Crystal record: Ba4AgV3O12 (Im-3m)

The starting structure is that of NaBa4Sb3O12 (Im-3m), with Sb replaced by V, and Na replaced by Ag.

Method
VASP relaxed the atoms and the lattice in PBE+U, with PBE PAW potentials (O, V_pv, Ag, Ba_sv_GW), a 520 eV cutoff, Gaussian smearing of 0.05 eV, U = 3.25 eV on V d and 4×4×4 k-points along the computed cell's own vectors. r2SCAN was run once at that geometry, with no U, from the same starting spins. The spins are collinear and spin–orbit coupling is left out, so no moment has an orbital part. An atom's moment is the part within a sphere round it, so the atoms' moments needn't add up to the cell's.

Computing times, on virtual CPUs of a shared server
Method | k-points | Work | Runs | Total CPU time
PBE+U (VASP) | 4×4×4 | 1 cell of 20 atoms, relaxed | 3 | 59 min
r2SCAN (VASP) | 4×4×4 | 1 cell of 20 atoms, fixed geometry | 1 | 47 min
A total includes any relaxation, mostly from another method's geometry, and further runs for band edges, spin states, other properties or references, whose cells and meshes can differ.

A machine-learned potential finds that the relaxed structure, once disturbed, distorts and gains about 96 meV per atom or more. The PBE+U formation energy is against the pure elements, each relaxed by the same method but with no U on V. It includes the fitted corrections of Wang et al. (2021) that the Materials Project uses: −0.687 eV for each O and −1.700 eV for each V. In a test on known compounds, such values lay typically 0.05 eV per atom from measured enthalpies, and over 0.18 in one case of ten. It doesn't show whether the crystal is stable against other compounds.

Structure
The crystal is cubic, Im-3m (No. 229), with a = 8.166 Å. These and the sites are of the conventional cell, and the computed one has 20 atoms.

Element | Site | Position | Spin moment in PBE+U (μB) | Spin moment in r2SCAN (μB)
O | 12e | 0, 0, 0.2814 | 0.00 | 0.00
O | 12d | 0, 1/4, 1/2 | 0.00 | 0.00
V | 6b | 0, 0, 1/2 | 0.00 | 0.00
Ag | 2a | 0, 0, 0 | 0.00 | 0.00
Ba | 8c | 1/4, 1/4, 1/4 | 0.00 | 0.00

Results
Net spin moment of the 20-atom cell: PBE+U gives 0.00 μB, r2SCAN gives 0.00 μB
Formation energy: PBE+U gives −2.602 eV/atom
Volume: PBE+U gives 13.61 Å³ per atom

In PBE+U the state given has no atom with a moment of 0.1 μB or more, and a gap at the computed k-points. Its spins started with sizes of 3 μB on V. The crystal was first relaxed from a start with parallel spins, and one other pattern of signs was then tried at that geometry. That ended with much the same moments as the first. An order that wasn't tried may lie lower. The relaxation kept the symmetry of the atoms and their starting spins. Any distortions of under 0.02 Å were then averaged out.